Relaxed structures: PdCo3GeSi3

Hydrostatic pressure was applied to PdCo3GeSi3. The atoms and the lattice relaxed at each pressure.

PdCo3GeSi3 (R3), relaxed in optB88-vdW (VASP):
{"group": "R3", "cell": {"a": 6.485, "c": 8.127}, "sites": [["Co", "9b", 0.0118, 0.7542, 0.6157], ["Ge", "3a", 0, 0, 0.8304], ["Pd", "3a", 0, 0, 0.14], ["Si", "9b", 0.109, 0.4066, 0.0608]]}

PdCo3GeSi3 (R3), relaxed in MS-B86bl (VASP):
{"group": "R3", "cell": {"a": 6.381, "c": 7.99}, "sites": [["Co", "9b", 0.0243, 0.7611, 0.6139], ["Ge", "3a", 0, 0, 0.8334], ["Pd", "3a", 0, 0, 0.1468], ["Si", "9b", 0.1039, 0.4047, 0.0594]]}

PdCo3GeSi3 (R3), at 5 GPa, relaxed in r2SCAN (VASP):
{"group": "R3", "cell": {"a": 6.328, "c": 7.949}, "sites": [["Co", "9b", 0.0242, 0.7611, 0.614], ["Ge", "3a", 0, 0, 0.833], ["Pd", "3a", 0, 0, 0.1457], ["Si", "9b", 0.1046, 0.4065, 0.0598]]}

PdCo3GeSi3 (R3), at 5 GPa, relaxed in PBEsol (GPAW):
{"group": "R3", "cell": {"a": 6.337, "c": 7.946}, "sites": [["Co", "9b", 0.0249, 0.761, 0.614], ["Ge", "3a", 0, 0, 0.8335], ["Pd", "3a", 0, 0, 0.1465], ["Si", "9b", 0.1038, 0.4048, 0.0594]]}

PdCo3GeSi3 (R3), at 5 GPa, relaxed in MS-B86bl (VASP):
{"group": "R3", "cell": {"a": 6.332, "c": 7.933}, "sites": [["Co", "9b", 0.0261, 0.7619, 0.6137], ["Ge", "3a", 0, 0, 0.8337], ["Pd", "3a", 0, 0, 0.1475], ["Si", "9b", 0.1033, 0.4046, 0.0592]]}

PdCo3GeSi3 (R3), at 10 GPa, relaxed in r2SCAN (VASP):
{"group": "R3", "cell": {"a": 6.284, "c": 7.898}, "sites": [["Co", "9b", 0.0259, 0.7618, 0.6138], ["Ge", "3a", 0, 0, 0.8334], ["Pd", "3a", 0, 0, 0.1465], ["Si", "9b", 0.1039, 0.4063, 0.0596]]}

PdCo3GeSi3 (R3), at 10 GPa, relaxed in PBEsol (GPAW):
{"group": "R3", "cell": {"a": 6.293, "c": 7.895}, "sites": [["Co", "9b", 0.0263, 0.7616, 0.6138], ["Ge", "3a", 0, 0, 0.8338], ["Pd", "3a", 0, 0, 0.1472], ["Si", "9b", 0.1032, 0.4047, 0.0592]]}

PdCo3GeSi3 (R3), at 10 GPa, relaxed in MS-B86bl (VASP):
{"group": "R3", "cell": {"a": 6.289, "c": 7.881}, "sites": [["Co", "9b", 0.0274, 0.7624, 0.6136], ["Ge", "3a", 0, 0, 0.8337], ["Pd", "3a", 0, 0, 0.1481], ["Si", "9b", 0.1028, 0.4045, 0.0592]]}

PdCo3GeSi3 (R3), at 20 GPa, relaxed in r2SCAN (VASP):
{"group": "R3", "cell": {"a": 6.208, "c": 7.809}, "sites": [["Co", "9b", 0.028, 0.7627, 0.6135], ["Ge", "3a", 0, 0, 0.8338], ["Pd", "3a", 0, 0, 0.1475], ["Si", "9b", 0.103, 0.406, 0.0594]]}

PdCo3GeSi3 (R3), at 20 GPa, relaxed in PBEsol (GPAW):
{"group": "R3", "cell": {"a": 6.217, "c": 7.806}, "sites": [["Co", "9b", 0.0282, 0.7625, 0.6135], ["Ge", "3a", 0, 0, 0.8343], ["Pd", "3a", 0, 0, 0.1481], ["Si", "9b", 0.1026, 0.4046, 0.059]]}

PdCo3GeSi3 (R3), at 20 GPa, relaxed in optB88-vdW (VASP):
{"group": "R3", "cell": {"a": 6.271, "c": 7.892}, "sites": [["Co", "9b", 0.0261, 0.7614, 0.6134], ["Ge", "3a", 0, 0, 0.8331], ["Pd", "3a", 0, 0, 0.1475], ["Si", "9b", 0.1039, 0.4054, 0.0597]]}

PdCo3GeSi3 (R3), at 20 GPa, relaxed in MS-B86bl (VASP):
{"group": "R3", "cell": {"a": 6.212, "c": 7.794}, "sites": [["Co", "9b", 0.0289, 0.7632, 0.6133], ["Ge", "3a", 0, 0, 0.8346], ["Pd", "3a", 0, 0, 0.1488], ["Si", "9b", 0.1021, 0.4045, 0.0589]]}
